Cubic ZrIr4In from first principles

The starting structure is that of TmNi4In (F-43m), with Ni replaced by Ir and Tm replaced by Zr.

Method
GPAW relaxed the cell in LDA, with GPAW's LDA PAW data sets, plane waves to 550 eV, Gaussian smearing of 0.1 eV. That geometry also served for r2SCAN (VASP). A copy was also relaxed with the machine-learned potential PET-OMat-S.

Computing times, on virtual CPUs of a shared server
Method | k-points | One run
LDA (GPAW) | 9×9×9 | 2.4 min on 2 CPUs
r2SCAN (VASP) | 9×9×9 | not given
PET-OMat-S | n/a | under 1 s on 1 CPU
One run is the wall time to compute the 6-atom cell from scratch, at fixed geometry with those k-points, plus any analysis of its bands, orbitals and charges, which differs between methods.

A machine-learned potential finds that this structure, once disturbed, distorts and gains at least 77 meV per atom. The density of states is a broadened average over interpolated bands, and can be 20% or more from the value at the Fermi level itself.

Structure
{"space_group": "F-43m (No. 216)", "abc_angstrom": [7.293, 7.293, 7.293], "angles": [90, 90, 90], "sites": [["Zr", "4a", 0, 0, 0], ["In", "4d", 0.25, 0.25, 0.75], ["Ir", "16e", 0.1245, 0.1245, 0.3755]]}

Properties
Method | Formation energy (eV/atom) | Volume per atom (Å³) | Bulk modulus (GPa) | Density of states at E_F (states/eV per atom)
LDA | −0.318 | 16.16 | n/a | 0.78
PET-OMat-S | −0.332 | 17.17 | 221 | n/a
r2SCAN | n/a | n/a | n/a | 0.71

It has no band gap in LDA, and the states at the Fermi level are mainly Ir d.

Stability
At 0 K, PET-OMat-S finds it unstable, with imaginary vibration at the zone centre (down to 91i cm⁻¹).